Computed properties of MoPtSe3Te (Cm)

This crystal was modelled from TaPtSe3Te (Cm; itself made from PtSe2 by substitution) by replacing Ta by Mo.

Method
We optimised the atoms and lattice with plane-wave r2SCAN+D3(BJ) in VASP, keeping the symmetry. We then ran the hybrid HSE06+D3(BJ) (VASP) on the result.

Computing times, on virtual CPUs of a shared Intel Xeon server
Method | k-points | One run
r2SCAN+D3(BJ) (VASP) | 11×7×11 | not given
r2SCAN+D3(BJ) (GPAW) | 11×7×11 | 9.1 min on 8 CPUs
r2SCAN+rVV10 (VASP) | 11×7×11 | not given
SCAN+rVV10 (VASP) | 11×7×11 | not given
HSE06+D3(BJ) (VASP) | 10×6×10 | not given
PBEsol+DMFT (w2dynamics) | 10×6×10 | not given
One run is the wall time to compute the 6-atom cell from scratch, at fixed geometry with those k-points, plus any analysis of its bands, orbitals and charges, which differs between methods. HSE06+D3(BJ) (VASP) takes its exact exchange from every second k-point along each axis. DMFT's k-points and times are for primitive cells, which can have fewer atoms, and one run covers its bands and all the iterations of its loop.

A machine-learned potential finds that this structure, once disturbed, distorts and gains at least 39 meV per atom. HSE06+D3(BJ) tends to make a metal's bands too wide and its moments too large, so a GGA is often nearer to measurement. The density of states is a broadened average over interpolated bands, and can be 20% or more from the value at the Fermi level itself.

Properties
Property | Method and value
Formation energy (eV/atom) | r2SCAN+D3(BJ) gives −0.282
Volume per atom (Å³) | r2SCAN+D3(BJ) gives 22.35
Density of states at E_F (states/eV per atom) | r2SCAN+D3(BJ) gives 0.69, HSE06+D3(BJ) gives 0.40

It has no band gap in r2SCAN+D3(BJ), and the states at the Fermi level are mainly Mo d and Pt d. It has none in HSE06+D3(BJ) either. Dynamical mean-field theory (PBEsol+DMFT in w2dynamics; U = 3.2 eV and J = 0.53 eV on Mo d; a static U of 3 eV on Se p and 2 eV on Te p) describes the paramagnet at 600 K. Such results depend on U and J, and some true Mott insulators stay metals. The paramagnet is a Fermi liquid. It has a mass enhancement of 1.2 and no large unscreened d moment.

Structure
data_MoPtSe3Te
_symmetry_space_group_name_H-M 'Cm'
_symmetry_Int_Tables_number 8
_cell_length_a 13.655
_cell_length_b 3.579
_cell_length_c 6.14
_cell_angle_alpha 90
_cell_angle_beta 116.66
_cell_angle_gamma 90
loop_
_atom_site_label
_atom_site_fract_x
_atom_site_fract_y
_atom_site_fract_z
Se1 0.3552 0 0.0134
Se2 0.1402 0 0.4584
Se3 0.8957 0 0.5677
Te1 0.6179 0 0.9474
Mo1 0.9918 0 0.0526
Pt1 0.4992 0 0.4605